Relaxed structures: ScCo6InN2

Biaxial strain was applied to ScCo6InN2 in the (001) plane. Positive strain is tensile. The atoms and the rest of the lattice relaxed, so that the only stress is the imposed one.

ScCo6InN2 (P4/mmm), -1% biaxial strain in the (001) plane, spin-polarized, relaxed in PBEsol (VASP):
{"group": "P4/mmm", "cell": {"a": 3.747, "c": 7.642}, "sites": [["Co", "1c", 0.5, 0.5, 0], ["Co", "1d", 0.5, 0.5, 0.5], ["Co", "4i", 0, 0.5, 0.25], ["In", "1a", 0, 0, 0], ["N", "2h", 0.5, 0.5, 0.2522], ["Sc", "1b", 0, 0, 0.5]]}

ScCo6InN2 (P4/mmm), -2% biaxial strain in the (001) plane, spin-polarized, relaxed in PBEsol (VASP):
{"group": "P4/mmm", "cell": {"a": 3.709, "c": 7.706}, "sites": [["Co", "1c", 0.5, 0.5, 0], ["Co", "1d", 0.5, 0.5, 0.5], ["Co", "4i", 0, 0.5, 0.2501], ["In", "1a", 0, 0, 0], ["N", "2h", 0.5, 0.5, 0.2523], ["Sc", "1b", 0, 0, 0.5]]}

ScCo6InN2 (P4/mmm), -3% biaxial strain in the (001) plane, spin-polarized, relaxed in PBEsol (VASP):
{"group": "P4/mmm", "cell": {"a": 3.671, "c": 7.775}, "sites": [["Co", "1c", 0.5, 0.5, 0], ["Co", "1d", 0.5, 0.5, 0.5], ["Co", "4i", 0, 0.5, 0.2502], ["In", "1a", 0, 0, 0], ["N", "2h", 0.5, 0.5, 0.2526], ["Sc", "1b", 0, 0, 0.5]]}

ScCo6InN2 (P4/mmm), -3% biaxial strain in the (001) plane, other dimensions held, spin-polarized, relaxed in PBEsol (VASP):
{"group": "P4/mmm", "cell": {"a": 3.671, "c": 7.583}, "sites": [["Co", "1c", 0.5, 0.5, 0], ["Co", "1d", 0.5, 0.5, 0.5], ["Co", "4i", 0, 0.5, 0.2507], ["In", "1a", 0, 0, 0], ["N", "2h", 0.5, 0.5, 0.2519], ["Sc", "1b", 0, 0, 0.5]]}
